Computed properties of Co4PdCu (Cm)

This crystal was built from Co4PdNi (Cm; itself made from Co by substitution) by replacing Ni by Cu.

How was it computed?
The geometry is from PBEsol (420 eV cutoff) under symmetry constraints. Single-point runs followed with the hybrid HSE06. Values from the machine-learned potential MACE-MPA-0 follow a separate relaxation.

Computing times, on virtual CPUs of a shared Intel Xeon server
Method | k-points | One run
PBEsol | 14×14×14 | 3.3 min on 8 CPUs
r2SCAN | 14×14×14 | 2.7 min on 8 CPUs
HSE06 | 11×11×11 | 6.5 min on 16 CPUs
MACE-MPA-0 | n/a | under 1 s on 1 CPU
One run is the wall time to compute the 6-atom cell from scratch, at fixed geometry with those k-points, plus any analysis of its bands, orbitals and charges, which differs between methods.

HSE06 tends to make a metal's bands too wide and its moments too large, so a GGA is often nearer to measurement. The density of states is a broadened average over interpolated bands, and can be 20% or more from the value at the Fermi level itself. Bulk Co4PdCu was computed with parallel spins. At its relaxed geometry under PBEsol, the lower of two antiparallel starts ends about 55 meV per magnetic atom higher, and no other order was tried.

Where are the atoms?
data_Co4PdCu
_symmetry_space_group_name_H-M 'Cm'
_symmetry_Int_Tables_number 8
_cell_length_a 8.387
_cell_length_b 2.546
_cell_length_c 7.047
_cell_angle_alpha 90
_cell_angle_beta 114.97
_cell_angle_gamma 90
loop_
_atom_site_label
_atom_site_fract_x
_atom_site_fract_y
_atom_site_fract_z
Co1 0.6664 0 0.3282
Co2 0.9998 0 0.484
Co3 0.6681 0 0.842
Co4 0.3295 0 0.1702
Cu1 0.0014 0 0.01
Pd1 0.3348 0 0.6655

What does the calculation predict?
Property | PBEsol | HSE06 | MACE-MPA-0
Formation energy (eV/atom) | 0.109 | n/a | 0.108
Spin moment per atom (μB) | 1.17 | 1.40 | n/a
Volume per atom (Å³) | 11.37 | n/a | 11.95
Bulk modulus (GPa) | n/a | n/a | 182
Density of states at E_F (states/eV per atom) | 1.01 | 0.28 | n/a

It has no band gap in PBEsol, and the states at the Fermi level are mainly Co d. It has none in HSE06 either.

What is known of its stability?
At 0 K, MACE-MPA-0 finds no imaginary vibration in a supercell of 48 atoms. In PBEsol it is unstable against its elements.